Crystal record: Ca4Mg2Te5S (C2/m)

This crystal was derived from Ca2MgS3 (Immm) by replacing 83.3% of the S by Te in an ordered pattern.

We optimised the atoms and lattice with plane-wave r2SCAN, keeping the symmetry. For comparison we relaxed it with the hybrid HSE06 and PBEsol.

Computing times, on virtual CPUs of a shared AMD EPYC server
Method | k-points | One run
r2SCAN | 5×5×4 | 1.9 min on 1 CPU
PBEsol | 5×5×4 | 63 s on 1 CPU
r2SCAN+D3(BJ)-ATM | 5×5×4 | 54 s on 1 CPU
HSE06 | 3×3×3 | 68 s on 2 CPUs
One run is the wall time to compute the 12-atom cell from scratch, at fixed geometry with those k-points, plus any analysis of its bands, orbitals and charges, which differs between methods. Semilocal runs correct the energies, forces and stresses of HSE06 for a coarse k-mesh, and a single run's time leaves them out.

A machine-learned potential finds that this structure, once disturbed, distorts and gains at least 11 meV per atom. Spin-orbit coupling is left out of the properties listed below, though the crystal holds Te. The formation energy's elemental references include the S8 molecule. The HSE06 k-mesh is coarse, which can put its gap about 0.05 eV off.

The crystal is monoclinic (C2/m). Its primitive cell in fractional coordinates:
a, b, c = 7.512, 7.512, 7.582 Å; α, β, γ = 100.41°, 79.59°, 60.72°
Mg 0.0137 0.9863 0.0016
Mg 0.4863 0.5137 0.4984
Te 0.75 0.25 0.75
Te 0.0908 0.5908 0.75
Te 0.5954 0.0954 0.25
Te 0.4092 0.9092 0.75
Te 0.9046 0.4046 0.25
S 0.25 0.75 0.25
Ca 0.1739 0.1415 0.4868
Ca 0.6415 0.6739 0.0132
Ca 0.3261 0.3585 0.0132
Ca 0.8585 0.8261 0.4868

At 0 K, r2SCAN finds it unstable, with imaginary vibration at the zone centre (down to 131i cm⁻¹).

Property | Method and value
Band gap (eV) | r2SCAN gives 2.18, HSE06 gives 2.56, PBEsol gives 1.58
Formation energy (eV/atom) | r2SCAN gives −1.656, HSE06 gives −1.586, PBEsol gives −1.431
Volume per atom (Å³) | r2SCAN gives 29.04, HSE06 gives 28.96, PBEsol gives 28.04
Bulk modulus (GPa) | HSE06 gives 43, PBEsol gives 44

In r2SCAN the gap is indirect; the valence edge is mainly Te p; the conduction edge is mainly Ca d.